Relaxed structures: ZrNbAlC

In ZrNbAlC, every Al atom was replaced by Si, Ga or Ru. Each began in the structure of ZrNbAlC, and the atoms and the lattice relaxed within its symmetry.

ZrNbAlC (P63mc), relaxed in LDA (GPAW):
{"group": "P6_3mc", "cell": {"a": 3.147, "c": 14.139}, "sites": [["Al", "2b", "1/3", "2/3", 0.6666], ["C", "2a", 0, 0, 0.4061], ["Nb", "2b", "1/3", "2/3", 0.3228], ["Zr", "2b", "1/3", "2/3", 0.9993]]}

ZrNbAlC (P63mc), relaxed in r2SCAN-L (VASP):
{"group": "P6_3mc", "cell": {"a": 3.198, "c": 14.26}, "sites": [["Al", "2b", "1/3", "2/3", 0.6667], ["C", "2a", 0, 0, 0.406], ["Nb", "2b", "1/3", "2/3", 0.3219], ["Zr", "2b", "1/3", "2/3", 0.0003]]}

ZrNbAlC (P63mc), relaxed in HSEsol+SOC (our DFT code):
{"group": "P6_3mc", "cell": {"a": 3.163, "c": 14.198}, "sites": [["Al", "2b", "1/3", "2/3", 0.6669], ["C", "2a", 0, 0, 0.406], ["Nb", "2b", "1/3", "2/3", 0.3225], ["Zr", "2b", "1/3", "2/3", 0.9994]]}

ZrNbSiC (P63mc), relaxed in PBEsol (our DFT code):
{"group": "P6_3mc", "cell": {"a": 3.199, "c": 13.155}, "sites": [["C", "2a", 0, 0, 0.406], ["Nb", "2b", "1/3", "2/3", 0.3153], ["Si", "2b", "1/3", "2/3", 0.6665], ["Zr", "2b", "1/3", "2/3", 0.0071]]}

ZrNbSiC (P63mc), relaxed in LDA (GPAW):
{"group": "P6_3mc", "cell": {"a": 3.176, "c": 13.071}, "sites": [["C", "2a", 0, 0, 0.406], ["Nb", "2b", "1/3", "2/3", 0.3156], ["Si", "2b", "1/3", "2/3", 0.6665], ["Zr", "2b", "1/3", "2/3", 0.0068]]}

ZrNbSiC (P63mc), relaxed in r2SCAN+SOC (our DFT code):
{"group": "P6_3mc", "cell": {"a": 3.239, "c": 13.143}, "sites": [["C", "2a", 0, 0, 0.4058], ["Nb", "2b", "1/3", "2/3", 0.3148], ["Si", "2b", "1/3", "2/3", 0.6668], ["Zr", "2b", "1/3", "2/3", 0.0075]]}

ZrNbSiC (P63mc), relaxed in r2SCAN-L (VASP):
{"group": "P6_3mc", "cell": {"a": 3.252, "c": 13.072}, "sites": [["C", "2a", 0, 0, 0.4057], ["Nb", "2b", "1/3", "2/3", 0.3144], ["Si", "2b", "1/3", "2/3", 0.6669], ["Zr", "2b", "1/3", "2/3", 0.0079]]}

ZrNbSiC (P63mc), relaxed in HSE06 (our DFT code):
{"group": "P6_3mc", "cell": {"a": 3.214, "c": 13.134}, "sites": [["C", "2a", 0, 0, 0.4059], ["Nb", "2b", "1/3", "2/3", 0.3154], ["Si", "2b", "1/3", "2/3", 0.6667], ["Zr", "2b", "1/3", "2/3", 0.0069]]}

ZrNbSiC (P63mc), relaxed in HSEsol+SOC (our DFT code):
{"group": "P6_3mc", "cell": {"a": 3.193, "c": 13.094}, "sites": [["C", "2a", 0, 0, 0.406], ["Nb", "2b", "1/3", "2/3", 0.3154], ["Si", "2b", "1/3", "2/3", 0.6666], ["Zr", "2b", "1/3", "2/3", 0.0069]]}

ZrNbGaC (P63mc), relaxed in r2SCAN (our DFT code):
{"group": "P6_3mc", "cell": {"a": 3.217, "c": 13.906}, "sites": [["C", "2a", 0, 0, 0.4063], ["Ga", "2b", "1/3", "2/3", 0.6658], ["Nb", "2b", "1/3", "2/3", 0.3211], ["Zr", "2b", "1/3", "2/3", 0.0017]]}

ZrNbGaC (P63mc), relaxed in PBEsol (our DFT code):
{"group": "P6_3mc", "cell": {"a": 3.186, "c": 13.865}, "sites": [["C", "2a", 0, 0, 0.4065], ["Ga", "2b", "1/3", "2/3", 0.6657], ["Nb", "2b", "1/3", "2/3", 0.3214], ["Zr", "2b", "1/3", "2/3", 0.0014]]}

ZrNbGaC (P63mc), relaxed in LDA (GPAW):
{"group": "P6_3mc", "cell": {"a": 3.162, "c": 13.725}, "sites": [["C", "2a", 0, 0, 0.4065], ["Ga", "2b", "1/3", "2/3", 0.6656], ["Nb", "2b", "1/3", "2/3", 0.3212], ["Zr", "2b", "1/3", "2/3", 0.0016]]}

ZrNbGaC (P63mc), relaxed in r2SCAN+SOC (our DFT code):
{"group": "P6_3mc", "cell": {"a": 3.217, "c": 13.906}, "sites": [["C", "2a", 0, 0, 0.4063], ["Ga", "2b", "1/3", "2/3", 0.6658], ["Nb", "2b", "1/3", "2/3", 0.3211], ["Zr", "2b", "1/3", "2/3", 0.0017]]}

ZrNbGaC (P63mc), relaxed in r2SCAN-L (VASP):
{"group": "P6_3mc", "cell": {"a": 3.221, "c": 13.905}, "sites": [["C", "2a", 0, 0, 0.4063], ["Ga", "2b", "1/3", "2/3", 0.6658], ["Nb", "2b", "1/3", "2/3", 0.3209], ["Zr", "2b", "1/3", "2/3", 0.0019]]}

ZrNbGaC (P63mc), relaxed in HSE06 (our DFT code):
{"group": "P6_3mc", "cell": {"a": 3.199, "c": 13.926}, "sites": [["C", "2a", 0, 0, 0.4065], ["Ga", "2b", "1/3", "2/3", 0.666], ["Nb", "2b", "1/3", "2/3", 0.3216], ["Zr", "2b", "1/3", "2/3", 0.0008]]}

ZrNbGaC (P63mc), relaxed in HSEsol+SOC (our DFT code):
{"group": "P6_3mc", "cell": {"a": 3.18, "c": 13.819}, "sites": [["C", "2a", 0, 0, 0.4065], ["Ga", "2b", "1/3", "2/3", 0.6659], ["Nb", "2b", "1/3", "2/3", 0.3213], ["Zr", "2b", "1/3", "2/3", 0.0012]]}

ZrNbRuC (P63mc), relaxed in PBEsol (our DFT code):
{"group": "P6_3mc", "cell": {"a": 3.115, "c": 13.591}, "sites": [["C", "2a", 0, 0, 0.4057], ["Nb", "2b", "1/3", "2/3", 0.3149], ["Ru", "2b", "1/3", "2/3", 0.6663], ["Zr", "2b", "1/3", "2/3", 0.008]]}

ZrNbRuC (P63mc), relaxed in LDA (GPAW):
{"group": "P6_3mc", "cell": {"a": 3.09, "c": 13.463}, "sites": [["C", "2a", 0, 0, 0.4057], ["Nb", "2b", "1/3", "2/3", 0.3149], ["Ru", "2b", "1/3", "2/3", 0.6663], ["Zr", "2b", "1/3", "2/3", 0.0081]]}

ZrNbRuC (P63mc), relaxed in r2SCAN+SOC (our DFT code):
{"group": "P6_3mc", "cell": {"a": 3.147, "c": 13.635}, "sites": [["C", "2a", 0, 0, 0.4056], ["Nb", "2b", "1/3", "2/3", 0.3144], ["Ru", "2b", "1/3", "2/3", 0.6665], ["Zr", "2b", "1/3", "2/3", 0.0084]]}

ZrNbRuC (P63mc), relaxed in r2SCAN-L (VASP):
{"group": "P6_3mc", "cell": {"a": 3.154, "c": 13.691}, "sites": [["C", "2a", 0, 0, 0.4057], ["Nb", "2b", "1/3", "2/3", 0.3147], ["Ru", "2b", "1/3", "2/3", 0.6664], ["Zr", "2b", "1/3", "2/3", 0.0082]]}

ZrNbRuC (P63mc), relaxed in HSE06 (our DFT code):
{"group": "P6_3mc", "cell": {"a": 3.134, "c": 13.526}, "sites": [["C", "2a", 0, 0, 0.4056], ["Nb", "2b", "1/3", "2/3", 0.3138], ["Ru", "2b", "1/3", "2/3", 0.6669], ["Zr", "2b", "1/3", "2/3", 0.0086]]}

ZrNbRuC (P63mc), relaxed in HSEsol+SOC (our DFT code):
{"group": "P6_3mc", "cell": {"a": 3.112, "c": 13.468}, "sites": [["C", "2a", 0, 0, 0.4056], ["Nb", "2b", "1/3", "2/3", 0.3139], ["Ru", "2b", "1/3", "2/3", 0.6667], ["Zr", "2b", "1/3", "2/3", 0.0087]]}

ZrNbSiC (P63mc), held on the lattice of ZrNbAlC, relaxed in r2SCAN (our DFT code):
{"group": "P6_3mc", "cell": {"a": 3.194, "c": 14.327}, "sites": [["C", "2a", 0, 0, 0.4053], ["Nb", "2b", "1/3", "2/3", 0.3184], ["Si", "2b", "1/3", "2/3", 0.6676], ["Zr", "2b", "1/3", "2/3", 0.0035]]}

ZrNbSiC (P63mc), held on the lattice of ZrNbAlC, relaxed in PBEsol (our DFT code):
{"group": "P6_3mc", "cell": {"a": 3.17, "c": 14.26}, "sites": [["C", "2a", 0, 0, 0.4056], ["Nb", "2b", "1/3", "2/3", 0.3189], ["Si", "2b", "1/3", "2/3", 0.6673], ["Zr", "2b", "1/3", "2/3", 0.0031]]}

ZrNbSiC (P63mc), held on the lattice of ZrNbAlC, relaxed in LDA (GPAW):
{"group": "P6_3mc", "cell": {"a": 3.147, "c": 14.139}, "sites": [["C", "2a", 0, 0, 0.4056], ["Nb", "2b", "1/3", "2/3", 0.319], ["Si", "2b", "1/3", "2/3", 0.6673], ["Zr", "2b", "1/3", "2/3", 0.003]]}

ZrNbSiC (P63mc), held on the lattice of ZrNbAlC, relaxed in r2SCAN+SOC (our DFT code):
{"group": "P6_3mc", "cell": {"a": 3.194, "c": 14.327}, "sites": [["C", "2a", 0, 0, 0.4053], ["Nb", "2b", "1/3", "2/3", 0.3184], ["Si", "2b", "1/3", "2/3", 0.6676], ["Zr", "2b", "1/3", "2/3", 0.0035]]}

ZrNbSiC (P63mc), held on the lattice of ZrNbAlC, relaxed in r2SCAN-L (VASP):
{"group": "P6_3mc", "cell": {"a": 3.198, "c": 14.259}, "sites": [["C", "2a", 0, 0, 0.4053], ["Nb", "2b", "1/3", "2/3", 0.3178], ["Si", "2b", "1/3", "2/3", 0.6676], ["Zr", "2b", "1/3", "2/3", 0.0042]]}

ZrNbSiC (P63mc), held on the lattice of ZrNbAlC, relaxed in HSE06 (our DFT code):
{"group": "P6_3mc", "cell": {"a": 3.181, "c": 14.261}, "sites": [["C", "2a", 0, 0, 0.4054], ["Nb", "2b", "1/3", "2/3", 0.3185], ["Si", "2b", "1/3", "2/3", 0.6677], ["Zr", "2b", "1/3", "2/3", 0.0033]]}

ZrNbSiC (P63mc), held on the lattice of ZrNbAlC, relaxed in HSEsol+SOC (our DFT code):
{"group": "P6_3mc", "cell": {"a": 3.163, "c": 14.198}, "sites": [["C", "2a", 0, 0, 0.4055], ["Nb", "2b", "1/3", "2/3", 0.3184], ["Si", "2b", "1/3", "2/3", 0.6676], ["Zr", "2b", "1/3", "2/3", 0.0034]]}
